Relaxed structures: GeSiO4

Hydrostatic pressure was applied to GeSiO4. The atoms and the lattice relaxed at each pressure.

GeSiO4 (P63), at 3 GPa, relaxed in PBE (Quantum ESPRESSO):
{"group": "P6_3", "cell": {"a": 4.973, "c": 8.909}, "sites": [["Ge", "2b", "1/3", "2/3", 0.0623], ["O", "2b", "1/3", "2/3", 0.256], ["O", "6c", 0.0152, 0.6463, 0.4985], ["Si", "2b", "1/3", "2/3", 0.4362]]}

GeSiO4 (P63), at 6 GPa, relaxed in PBE (Quantum ESPRESSO):
{"group": "P6_3", "cell": {"a": 4.865, "c": 8.866}, "sites": [["Ge", "2b", "1/3", "2/3", 0.0624], ["O", "2b", "1/3", "2/3", 0.2559], ["O", "6c", 0.0159, 0.6604, 0.4986], ["Si", "2b", "1/3", "2/3", 0.436]]}

GeSiO4 (P63), at 9 GPa, relaxed in PBE (Quantum ESPRESSO):
{"group": "P6_3", "cell": {"a": 4.785, "c": 8.821}, "sites": [["Ge", "2b", "1/3", "2/3", 0.0623], ["O", "2b", "1/3", "2/3", 0.2559], ["O", "6c", 0.0164, 0.6702, 0.4986], ["Si", "2b", "1/3", "2/3", 0.436]]}

GeSiO4 (P63), at 12 GPa, relaxed in PBE (Quantum ESPRESSO):
{"group": "P6_3", "cell": {"a": 4.725, "c": 8.773}, "sites": [["Ge", "2b", "1/3", "2/3", 0.062], ["O", "2b", "1/3", "2/3", 0.2557], ["O", "6c", 0.0169, 0.6774, 0.4987], ["Si", "2b", "1/3", "2/3", 0.436]]}
